Crystal record: In2ScAlAs4 (R3m)

In2ScAlAs4 was built from In2GaAlP4 (R3m; itself made from InP by substitution) by replacing P by As, then replacing Ga by Sc.

Structure relaxed by r2SCAN in our DFT code. Relaxed separately: the hybrid HSE06 (our DFT code), PBEsol (our DFT code) and the machine-learned potential PET-OMAD-S.

Computing times, on virtual CPUs of a shared AMD EPYC server
Method | k-points | One run
r2SCAN (our DFT code) | 10×10×10 | 2.3 min on 2 CPUs
PBEsol (our DFT code) | 10×10×10 | 3.2 min on 1 CPU
r2SCAN+D3(BJ)-ATM (our DFT code) | 10×10×10 | 3.8 min on 6 CPUs
TASK (VASP) | 10×10×10 | not given
CAM-B3LYP (our DFT code) | 4×4×4 | 1.8 min on 2 CPUs
HSE06 (our DFT code) | 10×10×10 | 97 s on 16 CPUs
PET-OMAD-S | n/a | under 1 s on 1 CPU
One run is the wall time to compute the 8-atom cell from scratch, at fixed geometry with those k-points, plus any analysis of its bands, orbitals and charges, which differs between methods. Semilocal runs correct the energies, forces and stresses of CAM-B3LYP (our DFT code) for a coarse k-mesh, and a single run's time leaves them out.

The crystal is trigonal, R3m (No. 160, hexagonal axes), with a = 4.230 Å, c = 41.803 Å. Its sites are Al 3a (0, 0, 0.5002); As 3a (0, 0, 0.0631), 3a (0, 0, 0.8165), 3a (0, 0, 0.5588), 3a (0, 0, 0.3110); Sc 3a (0, 0, 0.9996); In 3a (0, 0, 0.7529), 3a (0, 0, 0.2479). Sc has 4 As at 2.61 to 2.65 Å; Al has 4 As at 2.45 to 2.54 Å; In has 4 As at 2.62 to 2.66 Å.

At 0 K, r2SCAN finds no imaginary vibration at the zone centre.

Band gap (eV): r2SCAN gives 1.21, HSE06 gives 1.44, PBEsol gives 0.75
Formation energy (eV/atom): r2SCAN gives −0.603, HSE06 gives −0.578, PBEsol gives −0.383, PET-OMAD-S gives −0.392
Volume per atom (Å³): r2SCAN gives 26.99, HSE06 gives 27.04, PBEsol gives 26.66, PET-OMAD-S gives 26.69
Bulk modulus (GPa): PET-OMAD-S gives 58
Harmonic-mean electron mass (m_e): HSE06 gives 0.108
Harmonic-mean hole mass (m_e): r2SCAN gives 0.31, HSE06 gives 0.30
Highest TO phonon at Γ (cm⁻¹): r2SCAN gives 359, PBEsol gives 351, PET-OMAD-S gives 350

In r2SCAN the gap is nearly direct; the valence edge is mainly As p. CAM-B3LYP typically makes a semiconductor's gap 2.5 eV too wide. The hybrid CAM-B3LYP in our DFT code disagrees on the band gap, giving 3.82 eV.